Relaxed structures: Mg2Pb4S5Se

One point defect at a time was put into Mg2Pb4S5Se: Pb-on-Mg antisite (next to 4 S and 2 Se); S vacancy (site 2 of 5). The perfect cell has 24 atoms. Its lattice was held, and the atoms relaxed.

Mg2Pb4S5Se (Pmm2), relaxed in PBEsol:
{"group": "Pmm2", "cell": {"a": 3.975, "b": 5.811, "c": 12.259}, "sites": [["Mg", "1a", 0, 0, 0.9911], ["Mg", "1d", 0.5, 0.5, 0.5012], ["Pb", "1a", 0, 0, 0.3372], ["Pb", "1a", 0, 0, 0.6669], ["Pb", "1d", 0.5, 0.5, 0.1694], ["Pb", "1d", 0.5, 0.5, 0.8329], ["S", "1b", 0, 0.5, 0.3584], ["S", "1b", 0, 0.5, 0.6425], ["S", "1b", 0, 0.5, 0.9988], ["S", "1c", 0.5, 0, 0.5028], ["S", "1c", 0.5, 0, 0.855], ["Se", "1c", 0.5, 0, 0.1437]]}

A neutral Pb-on-Mg antisite (next to 4 S and 2 Se) in Mg2Pb4S5Se (Pmm2), 24-atom cell, relaxed in HSE06:
24
Lattice="-3.9946 5.8687 0 -3.9946 -5.8687 0 3.9946 0 12.391" pbc="T T T"
Se -5.863 0 1.914
Se -2.126 0 1.914
Pb -1.997 -2.934 2.125
Pb -1.997 2.934 2.125
Pb -3.995 0 4.246
Pb 0 0 4.224
S -3.995 -2.947 4.46
S -3.995 2.947 4.46
Mg -1.997 -2.934 6.212
S -2.002 0 6.228
S 2.002 0 6.228
Mg -1.997 2.934 6.212
S 0 -2.947 7.942
S 0 2.947 7.942
Pb -3.995 0 8.206
Pb 0 0 8.237
Pb -1.997 -2.934 10.289
Pb -1.997 2.934 10.289
S -1.845 0 10.449
S 1.845 0 10.449
Pb -3.995 0 12.315
Mg 0 0 12.261
S 0 -2.771 12.373
S 0 2.771 12.373

A neutral Pb-on-Mg antisite (next to 4 S and 2 Se) in Mg2Pb4S5Se (Pmm2), 24-atom cell, relaxed in PBEsol:
24
Lattice="-3.9747 5.8113 0 -3.9747 -5.8113 0 3.9747 0 12.2594" pbc="T T T"
Se -5.834 0 1.898
Se -2.115 0 1.898
Pb -1.987 -2.906 2.111
Pb -1.987 2.906 2.111
Pb -3.975 0 4.201
Pb 0 0 4.157
S -3.975 -2.917 4.404
S -3.975 2.917 4.404
Mg -1.987 -2.906 6.145
Mg -1.987 2.906 6.145
S -1.99 0 6.162
S 1.99 0 6.162
S 0 -2.917 7.871
S 0 2.917 7.871
Pb 0 0 8.145
Pb -3.975 0 8.151
Pb -1.987 -2.906 10.169
Pb -1.987 2.906 10.169
S -1.845 0 10.325
S 1.845 0 10.325
Mg 0 0 12.132
S 0 -2.74 12.246
Pb -3.975 0 12.182
S 0 2.74 12.246

A neutral Pb-on-Mg antisite (next to 4 S and 2 Se) in Mg2Pb4S5Se (Pmm2), 24-atom cell, relaxed in r2SCAN:
24
Lattice="-3.9948 5.8734 0 -3.9948 -5.8734 0 3.9948 0 12.4251" pbc="T T T"
Se -5.864 0 1.917
Se -2.125 0 1.917
Pb -1.997 -2.937 2.133
Pb -1.997 2.937 2.133
Pb 0 0 4.23
Pb -3.995 0 4.255
S -3.995 -2.949 4.476
S -3.995 2.949 4.476
Mg -1.997 -2.937 6.229
S -2.003 0 6.245
S 2.003 0 6.245
Mg -1.997 2.937 6.229
S 0 -2.949 7.962
S 0 2.949 7.962
Pb -3.995 0 8.24
Pb 0 0 8.259
Pb -1.997 -2.937 10.313
Pb -1.997 2.937 10.313
S -1.843 0 10.479
S 1.843 0 10.479
Pb -3.995 0 12.347
Mg 0 0 12.3
S 0 -2.769 12.406
S 0 2.769 12.406

A neutral S vacancy (site 2 of 5) in Mg2Pb4S5Se (Pmm2), 24-atom cell, relaxed in HSE06:
23
Lattice="-3.9946 5.8687 0 -3.9946 -5.8687 0 3.9946 0 12.391" pbc="T T T"
Se -5.992 0 1.817
Se -1.997 0 1.817
Pb -2.179 -2.934 2.222
Pb -1.815 2.934 2.222
Pb -3.995 -0.102 4.075
Pb 0 0.102 4.075
S -3.995 2.934 4.451
S -1.997 0 6.202
S 1.997 0 6.202
Mg -1.762 -2.934 6.317
Mg -2.233 2.934 6.317
S 0 2.934 7.458
S 0 -2.934 8.036
Pb -3.995 -0.088 8.177
Pb 0 0.088 8.177
Pb -1.987 -2.934 10.45
Pb -2.007 2.934 10.45
S -1.997 0 10.654
S 1.997 0 10.654
Mg 0 0.173 12.265
S 0 2.934 12.35
Mg 0 5.696 12.265
S 0 -2.934 12.38

A neutral S vacancy (site 2 of 5) in Mg2Pb4S5Se (Pmm2), 24-atom cell, relaxed in PBEsol:
23
Lattice="-3.9747 5.8113 0 -3.9747 -5.8113 0 3.9747 0 12.2594" pbc="T T T"
S -3.975 2.906 0.026
Se -5.962 0 1.78
Se -1.987 0 1.78
Pb -2.129 -2.906 2.199
Pb -1.846 2.906 2.199
Pb -3.975 -0.135 4.05
Pb 0 0.135 4.05
S -3.975 2.906 4.366
S -1.987 0 6.13
S 1.987 0 6.13
Mg -1.783 -2.906 6.231
Mg -2.192 2.906 6.231
S 0 2.906 7.476
S 0 -2.906 7.967
Pb -3.975 -0.061 8.134
Pb 0 0.061 8.134
Pb -2.014 -2.906 10.298
Pb -1.961 2.906 10.298
S -1.987 0 10.495
S 1.987 0 10.495
Mg 0 0.102 12.143
Mg 0 5.709 12.143
S 0 -2.906 12.223

A neutral S vacancy (site 2 of 5) in Mg2Pb4S5Se (Pmm2), 24-atom cell, relaxed in r2SCAN:
23
Lattice="-3.9948 5.8734 0 -3.9948 -5.8734 0 3.9948 0 12.4251" pbc="T T T"
Se -5.992 0 1.815
Se -1.997 0 1.815
Pb -2.171 -2.937 2.236
Pb -1.824 2.937 2.236
Pb -3.995 -0.124 4.089
Pb 0 0.124 4.089
S -3.995 2.937 4.461
S -1.997 0 6.218
S 1.997 0 6.218
Mg -1.759 -2.937 6.333
Mg -2.236 2.937 6.333
S 0 2.937 7.47
S 0 -2.937 8.06
Pb -3.995 -0.092 8.211
Pb 0 0.092 8.211
Pb -1.992 -2.937 10.468
Pb -2.003 2.937 10.468
S -1.997 0 10.681
S 1.997 0 10.681
Mg 0 0.17 12.305
Mg 0 5.703 12.305
S 0 -2.937 12.402
S 0 2.937 12.394
